Crystal record: NiZnSn4 (I4/mcm)

The starting structure is that of LiRuSn4 (I4/mcm), with Ru replaced by Ni, and Li replaced by Zn.

VASP relaxed the atoms and the lattice in PBE, with PBE PAW potentials (Ni_pv, Zn, Sn_d), a 520 eV cutoff, Gaussian smearing of 0.1 eV and 5×5×5 k-points along the computed cell's own vectors. The spins are collinear and spin–orbit coupling is left out, so no moment has an orbital part. An atom's moment is the part within a sphere round it, so the atoms' moments needn't add up to the cell's.

Computing times, on virtual CPUs of a shared Intel Xeon server
Method | k-points | Work | Runs | Total CPU time
PBE (VASP) | 5×5×5 | 1 cell of 12 atoms, relaxed | 8 | 3.6 h
A total includes any relaxation, mostly from another method's geometry, and further runs for band edges, spin states, other properties or references, whose cells and meshes can differ.

A machine-learned potential finds that the relaxed structure, once disturbed, distorts and gains about 12 meV per atom or more. The PBE formation energy is against the pure elements, each relaxed by the same method, and has no fitted corrections. In a test on known compounds, such values lay typically 0.05 eV per atom from measured enthalpies, and over 0.18 in one case of ten. It doesn't show whether the crystal is stable against other compounds.

The crystal is tetragonal, I4/mcm (No. 140), with a = 6.633 Å, c = 12.018 Å. These and the sites are of the conventional cell, and the computed one has 12 atoms.

Element | Site | Position | Spin moment in PBE (μB)
Ni | 4a | 0, 0, 1/4 | 0.00
Zn | 4c | 0, 0, 0 | 0.00
Sn | 16l | 0.1638, 0.3362, 0.1379 | 0.00

Net spin moment of the 12-atom cell: PBE gives 0.00 μB
Formation energy: PBE gives −0.003 eV/atom
Volume: PBE gives 22.03 Å³ per atom

In PBE the state given has no atom with a moment of 0.1 μB or more, and no gap or one of under 0.1 eV. Its spins started with sizes of 1.5 μB on Ni. The crystal was first relaxed from a start with parallel spins, and two other patterns of signs were then tried at that geometry. Both ended with much the same moments as the first. An order that wasn't tried may lie lower. The relaxation kept the symmetry of the atoms and their starting spins. Any distortions of under 0.02 Å were then averaged out.